Monoclinic InGa2Al3P5N from first principles

This crystal was modelled from InGa2Al3P6 (Cm; itself made from GaP by substitution) by replacing 16.7% of the P by N in an ordered pattern.

How was it computed?
Structure relaxed by PBEsol in the program VASP. Relaxed separately: the machine-learned potential PET-MAD-S 1.6 and SCAN (VASP).

Computing times, on virtual CPUs of a shared server
Method | k-points | One run
PBEsol (VASP) | 7×4×7 | 4.4 min on 6 CPUs
SCAN (VASP) | 7×4×7 | 4.6 min on 12 CPUs
PET-MAD-S 1.6 | n/a | under 1 s on 1 CPU
One run is the wall time to compute the 12-atom cell from scratch, at fixed geometry with those k-points, plus any analysis of its bands, orbitals and charges, which differs between methods.

The formation energy's elemental references include orthorhombic P.

Where are the atoms?
The crystal is monoclinic (Cm). Its primitive cell in extended XYZ format, in Å:
12
Lattice="0 3.7732 0 2.1647 -0.0001 -6.2018 -9.8179 -1.8867 -0.0271" pbc="T T T"
Al -1.049 1.887 -6.171
Al -8.396 0 -2.999
Al -5.762 1.886 -2.946
N -6.579 0 -2.375
P -3.514 1.887 -2.252
P 0.181 0 -2.315
P -5.445 1.886 -5.433
P -2.258 0 -5.626
P 1.14 1.887 -5.337
Ga -9.784 1.887 -0.028
Ga -6.605 0 -0.291
In -2.215 0 -3.165

In has 4 P at 2.46 to 2.54 Å.

What is known of its stability?
At 0 K, PET-MAD-S 1.6 finds no imaginary vibration in a supercell of 48 atoms. Its PBEsol energy of mixing from InGa2Al3P6 and InGa2Al3N6 in the P1 structure is +96 meV/atom.

What does the calculation predict?
Property | Method and value
Band gap (eV) | PBEsol gives 0.00, SCAN gives 0.28
Formation energy (eV/atom) | PBEsol gives −0.426, PET-MAD-S 1.6 gives −0.549
Volume per atom (Å³) | PBEsol gives 19.16, PET-MAD-S 1.6 gives 19.32, SCAN gives 19.20
Bulk modulus (GPa) | PET-MAD-S 1.6 gives 86

It has no band gap in PBEsol.